Relaxed structures: CuSbS2

In CuSbS2, one Cu atom in 8 was replaced by As or In. All runs used one cell of 32 atoms, in which the atoms and the lattice relaxed.

CuSbS2 (Pnma), relaxed in r2SCAN (VASP):
{"group": "Pnma", "cell": {"a": 6.078, "b": 3.791, "c": 14.528}, "sites": [["Cu", "4c", 0.2476, 0.25, 0.1734], ["S", "4c", 0.123, 0.25, 0.322], ["S", "4c", 0.1235, 0.75, 0.0991], ["Sb", "4c", 0.2296, 0.75, 0.4345]]}

CuSbS2 (Pnma), relaxed in PBEsol (VASP):
{"group": "Pnma", "cell": {"a": 6.017, "b": 3.772, "c": 14.154}, "sites": [["Cu", "4c", 0.2478, 0.25, 0.1714], ["S", "4c", 0.1232, 0.25, 0.3224], ["S", "4c", 0.1255, 0.75, 0.0958], ["Sb", "4c", 0.2225, 0.75, 0.4409]]}

As substituting for Cu in CuSbS2 (Pnma), 1 in 8, relaxed in r2SCAN (VASP):
32
Lattice="-6.1288 3.7393 -0.1138 6.1288 3.7393 0.1138 -0.2524 -3.7393 -15.1753" pbc="T T T"
Sb -4.703 0.935 -14.18
Sb 1.411 0.935 -14.077
S -1.01 -2.804 -13.744
S -0.982 0.935 -13.644
Cu -1.806 -0.952 -12.624
Cu -1.806 2.822 -12.624
S 2.043 -0.933 -12.403
S 2.043 2.803 -12.403
S -1.022 -0.945 -10.488
S -1.022 2.814 -10.488
Cu 1.264 -0.916 -10.223
Cu 1.264 2.786 -10.223
S -4.17 0.935 -9.205
S 2.018 0.935 -9.077
Sb -1.745 0.935 -8.903
Sb 4.447 0.935 -8.73
Sb -5.016 2.903 -6.465
Sb 1.113 2.706 -6.351
S -2.409 2.852 -6.373
S 3.719 2.757 -6.259
As -1.461 0.935 -5.477
Cu -1.644 4.674 -5.02
S 0.718 4.674 -4.718
S 1.344 0.935 -4.566
S -2.172 4.674 -2.667
S -2.253 0.935 -2.517
Cu 1.582 4.674 -2.547
Cu 1.674 0.935 -2.271
S 0.81 2.832 -1.385
S 0.81 6.516 -1.385
Sb -1.604 2.82 -0.94
Sb 4.525 2.789 -0.826

As substituting for Cu in CuSbS2 (Pnma), 1 in 8, relaxed in PBEsol (VASP):
32
Lattice="-6.1027 3.7545 -0.0987 6.1027 3.7545 0.0987 -0.2294 -3.7545 -14.3482" pbc="T T T"
Sb -4.627 0.939 -13.498
Sb 1.437 0.939 -13.448
S -0.992 -2.816 -13.01
S -1 0.939 -12.967
Cu -1.798 -0.951 -11.953
Cu -1.798 2.829 -11.953
S 2.049 -0.931 -11.728
S 2.049 2.808 -11.728
S -1.016 -0.923 -9.836
S -1.016 2.8 -9.836
Cu 1.24 -0.913 -9.598
Cu 1.24 2.791 -9.598
S -4.224 0.939 -8.535
S 2.057 0.939 -8.529
Sb -1.699 0.939 -8.169
Sb 4.532 0.939 -8.067
Sb -4.934 2.871 -6.378
Sb 1.169 2.761 -6.279
S -2.382 2.867 -5.967
S 3.721 2.765 -5.868
As -1.079 0.939 -5.087
Cu -1.619 4.693 -4.762
S 0.679 4.693 -4.598
S 1.252 0.939 -4.375
S -2.274 0.939 -2.5
S -2.208 4.693 -2.532
Cu 1.558 4.693 -2.49
Cu 1.642 0.939 -2.129
S 0.791 2.865 -1.307
S 0.791 6.522 -1.307
Sb -1.657 2.815 -0.82
Sb 4.445 2.817 -0.721

In substituting for Cu in CuSbS2 (Pnma), 1 in 8, relaxed in r2SCAN (VASP):
32
Lattice="-6.1755 3.7957 -0.0441 6.1755 3.7957 0.0441 -0.1018 -3.7957 -14.5519" pbc="T T T"
Sb -4.611 0.949 -13.604
Sb 1.606 0.949 -13.532
S -0.873 -2.847 -13.125
S -0.84 0.949 -13.117
Cu -1.656 -0.949 -12.053
Cu -1.656 2.847 -12.053
S 2.245 -0.967 -11.914
S 2.245 2.865 -11.914
S -0.829 -0.946 -9.937
S -0.829 2.844 -9.937
Cu 1.463 -0.939 -9.761
Cu 1.463 2.837 -9.761
S -3.989 0.949 -8.628
S 2.228 0.949 -8.647
Sb -1.396 0.949 -8.304
Sb 4.789 0.949 -8.221
Sb -4.916 2.806 -6.554
Sb 1.259 2.887 -6.51
S -2.285 2.966 -5.988
S 3.891 2.727 -5.944
In -1.588 0.949 -4.744
S 0.897 0.949 -4.664
Cu -1.492 4.745 -4.7
S 0.801 4.745 -4.737
S -2.345 4.745 -2.584
Cu 1.414 4.745 -2.535
S -2.476 0.949 -2.425
Cu 1.533 0.949 -2.446
S 0.721 2.855 -1.424
S 0.721 6.635 -1.424
Sb 4.526 2.756 -0.798
Sb -1.65 2.937 -0.843

In substituting for Cu in CuSbS2 (Pnma), 1 in 8, relaxed in PBEsol (VASP):
32
Lattice="-6.1292 3.7597 -0.0274 6.1292 3.7597 0.0274 -0.0642 -3.7597 -14.2075" pbc="T T T"
Sb -4.485 0.94 -13.377
Sb 1.688 0.94 -13.345
S -0.841 -2.82 -12.866
S -0.805 0.94 -12.85
Cu -1.619 -0.944 -11.794
Cu -1.619 2.824 -11.794
S 2.261 -0.944 -11.656
S 2.261 2.824 -11.656
S -0.77 -0.934 -9.712
S -0.77 2.814 -9.712
Cu 1.491 -0.914 -9.526
Cu 1.491 2.794 -9.526
S -3.922 0.94 -8.42
S 2.245 0.94 -8.402
Sb -1.324 0.94 -8.046
Sb 4.847 0.94 -7.987
Sb -4.912 2.779 -6.443
Sb 1.217 2.861 -6.415
S 3.84 2.71 -5.86
S -2.289 2.93 -5.888
In -1.545 0.94 -4.606
Cu -1.511 4.7 -4.628
S 0.755 4.7 -4.611
S 0.923 0.94 -4.54
S -2.316 4.7 -2.506
Cu 1.391 4.7 -2.449
S -2.476 0.94 -2.332
Cu 1.55 0.94 -2.34
S 0.732 2.825 -1.322
S 0.732 6.574 -1.322
Sb 4.439 2.738 -0.682
Sb -1.69 2.901 -0.71
